Relaxed structures: TiMo3Se8

In TiMo3Se8, one Se atom in 24 (site 2 of 4) was replaced by As or I. All runs used one cell of 36 atoms, in which the atoms and the lattice relaxed.

TiMo3Se8 (P-6m2), relaxed in r2SCAN+D3(BJ):
{"group": "P-6m2", "cell": {"a": 3.341, "c": 25.844}, "sites": [["Mo", "1a", 0, 0, 0], ["Mo", "2i", "2/3", "1/3", 0.2499], ["Se", "2g", 0, 0, 0.1864], ["Se", "2g", 0, 0, 0.3135], ["Se", "2i", "2/3", "1/3", 0.0635], ["Se", "2i", "2/3", "1/3", 0.4368], ["Ti", "1b", 0, 0, 0.5]]}

As substituting for Se (site 2 of 4) in TiMo3Se8 (P-6m2), 1 in 24, relaxed in r2SCAN+D3(BJ):
{"group": "P31m", "cell": {"a": 5.799, "c": 25.586}, "sites": [["As", "1a", 0, 0, 0.0651], ["Mo", "1a", 0, 0, 0.2472], ["Mo", "1a", 0, 0, 0.752], ["Mo", "2b", "1/3", "2/3", 0.2469], ["Mo", "2b", "1/3", "2/3", 0.752], ["Mo", "3c", 0, 0.667, 0.0016], ["Se", "1a", 0, 0, 0.4358], ["Se", "1a", 0, 0, 0.5633], ["Se", "1a", 0, 0, 0.9379], ["Se", "2b", "1/3", "2/3", 0.065], ["Se", "2b", "1/3", "2/3", 0.4358], ["Se", "2b", "1/3", "2/3", 0.5633], ["Se", "2b", "1/3", "2/3", 0.9375], ["Se", "3c", 0, 0.6662, 0.3112], ["Se", "3c", 0, 0.6667, 0.6879], ["Se", "3c", 0, 0.6667, 0.816], ["Se", "3c", 0, 0.6682, 0.1831], ["Ti", "3c", 0, 0.6667, 0.4995]]}

As substituting for Se (site 2 of 4) in TiMo3Se8 (P-6m2), 1 in 24, relaxed in rVV10:
{"group": "P31m", "cell": {"a": 5.893, "c": 25.834}, "sites": [["As", "1a", 0, 0, 0.0656], ["Mo", "1a", 0, 0, 0.2481], ["Mo", "1a", 0, 0, 0.7514], ["Mo", "2b", "1/3", "2/3", 0.2478], ["Mo", "2b", "1/3", "2/3", 0.7515], ["Mo", "3c", 0, 0.6671, 0.0011], ["Se", "1a", 0, 0, 0.4355], ["Se", "1a", 0, 0, 0.5638], ["Se", "1a", 0, 0, 0.9368], ["Se", "2b", "1/3", "2/3", 0.0652], ["Se", "2b", "1/3", "2/3", 0.4355], ["Se", "2b", "1/3", "2/3", 0.5638], ["Se", "2b", "1/3", "2/3", 0.9364], ["Se", "3c", 0, 0.6662, 0.3127], ["Se", "3c", 0, 0.6666, 0.6867], ["Se", "3c", 0, 0.6667, 0.816], ["Se", "3c", 0, 0.6681, 0.1834], ["Ti", "3c", 0, 0.6667, 0.4997]]}

I substituting for Se (site 2 of 4) in TiMo3Se8 (P-6m2), 1 in 24, relaxed in r2SCAN+D3(BJ):
{"group": "P31m", "cell": {"a": 5.802, "c": 25.963}, "sites": [["I", "1a", 0, 0, 0.0706], ["Mo", "1a", 0, 0, 0.2525], ["Mo", "1a", 0, 0, 0.7486], ["Mo", "2b", "1/3", "2/3", 0.2527], ["Mo", "2b", "1/3", "2/3", 0.7487], ["Mo", "3c", 0, 0.6517, 0.9967], ["Se", "1a", 0, 0, 0.4377], ["Se", "1a", 0, 0, 0.5632], ["Se", "1a", 0, 0, 0.9366], ["Se", "2b", "1/3", "2/3", 0.0612], ["Se", "2b", "1/3", "2/3", 0.4376], ["Se", "2b", "1/3", "2/3", 0.5632], ["Se", "2b", "1/3", "2/3", 0.9321], ["Se", "3c", 0, 0.6655, 0.1896], ["Se", "3c", 0, 0.6665, 0.6854], ["Se", "3c", 0, 0.6669, 0.316], ["Se", "3c", 0, 0.667, 0.8118], ["Ti", "3c", 0, 0.6667, 0.5005]]}

I substituting for Se (site 2 of 4) in TiMo3Se8 (P-6m2), 1 in 24, relaxed in rVV10:
{"group": "P31m", "cell": {"a": 5.895, "c": 26.187}, "sites": [["I", "1a", 0, 0, 0.0711], ["Mo", "1a", 0, 0, 0.2525], ["Mo", "1a", 0, 0, 0.7486], ["Mo", "2b", "1/3", "2/3", 0.2528], ["Mo", "2b", "1/3", "2/3", 0.7487], ["Mo", "3c", 0, 0.6502, 0.9965], ["Se", "1a", 0, 0, 0.4372], ["Se", "1a", 0, 0, 0.5637], ["Se", "1a", 0, 0, 0.936], ["Se", "2b", "1/3", "2/3", 0.062], ["Se", "2b", "1/3", "2/3", 0.4372], ["Se", "2b", "1/3", "2/3", 0.5637], ["Se", "2b", "1/3", "2/3", 0.9311], ["Se", "3c", 0, 0.6654, 0.189], ["Se", "3c", 0, 0.6665, 0.6847], ["Se", "3c", 0, 0.6669, 0.3167], ["Se", "3c", 0, 0.6671, 0.8124], ["Ti", "3c", 0, 0.6667, 0.5006]]}
